RuSe4 (C2/m)

This crystal was modelled from RuO4 (C2/c) by replacing O by Se.

We optimised the atoms and lattice with plane-wave r2SCAN+D3(BJ) in VASP, keeping the symmetry. For comparison we relaxed it with rev-vdW-DF2 (VASP) and vdW-DF2 (VASP).

Computing times, on virtual CPUs of a shared Intel Xeon server
Method | k-points | One run
r2SCAN+D3(BJ) (VASP) | 7×7×4 | not given
r2SCAN+D3(BJ) (GPAW) | 7×7×4 | 8.5 min on 8 CPUs
rev-vdW-DF2 (VASP) | 7×7×4 | not given
vdW-DF2 (VASP) | 7×7×4 | not given
r2SCAN+rVV10 (VASP) | 7×7×4 | not given
HSE06+D3(BJ) (VASP) | 4×4×2 | not given
PBEsol+DMFT (w2dynamics) | 10×8×10 | not given
One run is the wall time to compute the 10-atom cell from scratch, at fixed geometry with those k-points, plus any analysis of its bands, orbitals and charges, which differs between methods. DMFT's k-points and times are for primitive cells, which can have fewer atoms, and one run covers its bands and all the iterations of its loop.

An atom moved by 1.0 Å as the cell relaxed, so its bonds may not be those that it was built with. The cell's proportions changed by 66% as it relaxed. vdW-DF2 is the second nonlocal van der Waals functional, made for molecules. The density of states is a broadened average over interpolated bands, and can be 20% or more from the value at the Fermi level itself.

{"space_group": "C2/m (No. 12)", "abc_angstrom": [11.754, 3.773, 4.895], "angles": [90, 103.05, 90], "sites": [["Se", "4i", 0.0639, 0, 0.8363], ["Se", "4i", 0.313, 0, 0.6281], ["Ru", "2d", 0, 0.5, 0.5]]}

Property | Method and value
Formation energy (eV/atom) | r2SCAN+D3(BJ) gives −0.202, rev-vdW-DF2 gives −0.159, vdW-DF2 gives −0.116
Volume per atom (Å³) | r2SCAN+D3(BJ) gives 21.15, rev-vdW-DF2 gives 21.24, vdW-DF2 gives 24.58
Density of states within 0.4 eV of E_F (states/eV per atom) | r2SCAN+D3(BJ) gives 0.31, rev-vdW-DF2 gives 0.39, vdW-DF2 gives 0.49

It has no band gap in r2SCAN+D3(BJ), and the states at the Fermi level are mainly Se p and Ru d. Dynamical mean-field theory (PBEsol+DMFT in w2dynamics; U = 4.7 eV and J = 0.62 eV on Ru d; a static U of 3 eV on Se p) describes the paramagnet at 600 K. Such results depend on U and J, and some true Mott insulators stay metals. The paramagnet is a Fermi liquid. It has a mass enhancement of 1.1 and no large unscreened d moment.